Relaxed structures: Mo2S2SeTe

Biaxial strain was applied to Mo2S2SeTe in the (0001) plane. Positive strain is tensile. The atoms and the rest of the lattice relaxed, so that the only stress is the imposed one.

Mo2S2SeTe (P3m1), relaxed in PBE+D3(BJ) (VASP):
{"group": "P3m1", "cell": {"a": 3.264, "c": 12.575}, "sites": [["Mo", "1a", 0, 0, 0.7341], ["Mo", "1c", "2/3", "1/3", 0.249], ["S", "1a", 0, 0, 0.1289], ["S", "1c", "2/3", "1/3", 0.6154], ["Se", "1a", 0, 0, 0.384], ["Te", "1c", "2/3", "1/3", 0.8885]]}

Mo2S2SeTe (P3m1), -3% biaxial strain in the (0001) plane, relaxed in PBE+D3(BJ) (VASP):
{"group": "P3m1", "cell": {"a": 3.166, "c": 12.724}, "sites": [["Mo", "1a", 0, 0, 0.7341], ["Mo", "1c", "2/3", "1/3", 0.2489], ["S", "1a", 0, 0, 0.1276], ["S", "1c", "2/3", "1/3", 0.614], ["Se", "1a", 0, 0, 0.3851], ["Te", "1c", "2/3", "1/3", 0.8903]]}

Mo2S2SeTe (P3m1), -1.5% biaxial strain in the (0001) plane, relaxed in PBE+D3(BJ) (VASP):
{"group": "P3m1", "cell": {"a": 3.215, "c": 12.648}, "sites": [["Mo", "1a", 0, 0, 0.734], ["Mo", "1c", "2/3", "1/3", 0.249], ["S", "1a", 0, 0, 0.1283], ["S", "1c", "2/3", "1/3", 0.6147], ["Se", "1a", 0, 0, 0.3846], ["Te", "1c", "2/3", "1/3", 0.8893]]}

Mo2S2SeTe (P3m1), +1.5% biaxial strain in the (0001) plane, relaxed in PBE+D3(BJ) (VASP):
{"group": "P3m1", "cell": {"a": 3.313, "c": 12.504}, "sites": [["Mo", "1a", 0, 0, 0.7341], ["Mo", "1c", "2/3", "1/3", 0.2491], ["S", "1a", 0, 0, 0.1295], ["S", "1c", "2/3", "1/3", 0.6161], ["Se", "1a", 0, 0, 0.3835], ["Te", "1c", "2/3", "1/3", 0.8878]]}

Mo2S2SeTe (P3m1), +3% biaxial strain in the (0001) plane, relaxed in PBE+D3(BJ) (VASP):
{"group": "P3m1", "cell": {"a": 3.362, "c": 12.438}, "sites": [["Mo", "1a", 0, 0, 0.7341], ["Mo", "1c", "2/3", "1/3", 0.2491], ["S", "1a", 0, 0, 0.1301], ["S", "1c", "2/3", "1/3", 0.6168], ["Se", "1a", 0, 0, 0.383], ["Te", "1c", "2/3", "1/3", 0.8869]]}

Mo2S2SeTe (P3m1), +3% biaxial strain in the (0001) plane, other dimensions held, relaxed in PBE+D3(BJ) (VASP):
{"group": "P3m1", "cell": {"a": 3.362, "c": 12.575}, "sites": [["Mo", "1a", 0, 0, 0.7343], ["Mo", "1c", "2/3", "1/3", 0.2491], ["S", "1a", 0, 0, 0.1312], ["S", "1c", "2/3", "1/3", 0.6181], ["Se", "1a", 0, 0, 0.3817], ["Te", "1c", "2/3", "1/3", 0.8857]]}
